Trigonal BaLa2SnO6 from first principles

This crystal was built from CaLa2SnO6 (R-3) by replacing Ca by Ba.

Method
The geometry is from HSE06 (VASP, 520 eV cutoff) under symmetry constraints. Values from r2SCAN (VASP), the machine-learned potential MACE-MPA-0 and SCAN (VASP) follow a separate relaxation.

Computing times, on virtual CPUs of a shared AMD EPYC server
Method | k-points | One run
HSE06 (VASP) | 3×3×3 | 7.9 min on 16 CPUs
r2SCAN (VASP) | 5×5×5 | 5.9 min on 2 CPUs
SCAN (VASP) | 5×5×5 | 3.4 min on 4 CPUs
DSH (VASP) | 3×3×3 | 3.7 min on 16 CPUs
G0W0@HSE06 (VASP) | 3×3×3 | 43 min on 16 CPUs
evGW0@r2SCAN (VASP) | 3×3×3 | 16 min on 16 CPUs
G0W0+BSE (VASP) | 4×4×4 | 14 min on 16 CPUs
MACE-MPA-0 | n/a | under 1 s on 1 CPU
One run is the wall time to compute the 10-atom cell from scratch, at fixed geometry with those k-points, plus any analysis of its bands, orbitals and charges, which differs between methods. One run of DSH (VASP) leaves out the run for its permittivity. Semilocal runs correct the energies, forces and stresses of HSE06 (VASP) for a coarse k-mesh, and a single run's time leaves them out. The time of a method with +BSE in its name includes its semilocal bands and screening, but not the run whose gap it borrows.

The HSE06 k-mesh is coarse, which can put its gap about 0.05 eV off.

Structure
The crystal is trigonal (R-3). Its primitive cell in POSCAR format:
BaLa2SnO6
1.0
-3.1358 -1.8105 -4.9492
0 3.6209 -4.9492
3.1358 -1.8105 -4.9492
O Ba Sn La
6 1 1 2
Direct
0.1752 0.9184 0.648
0.9184 0.648 0.1752
0.648 0.1752 0.9184
0.8248 0.0816 0.352
0.352 0.8248 0.0816
0.0816 0.352 0.8248
0.5 0.5 0.5
0 0 0
0.2183 0.2183 0.2183
0.7817 0.7817 0.7817

Ba has 6 O at 2.65 Å; La has 6 O at 2.36 to 2.57 Å; Sn has 6 O at 2.09 Å.

Properties
Property | HSE06 | r2SCAN | MACE-MPA-0 | SCAN
Band gap (eV) | 5.11 | 4.13 | n/a | 4.09
Formation energy (eV/atom) | −2.826 | −2.991 | −2.862 | −3.031
Volume per atom (Å³) | 16.86 | 16.88 | 17.57 | 16.76
Bulk modulus (GPa) | n/a | n/a | 92 | n/a
Harmonic-mean electron mass (m_e) | 0.477 | 0.537 | n/a | 0.522
Harmonic-mean hole mass (m_e) | 1.05 | 1.14 | n/a | 1.14
Shear modulus (GPa) | n/a | n/a | 43 | n/a

In HSE06 the gap is indirect. The self-consistent evGW0@r2SCAN in the program VASP gives a band gap of 5.42 eV.

Stability
At 0 K, PBEsol in the program VASP finds no imaginary vibration at the zone centre.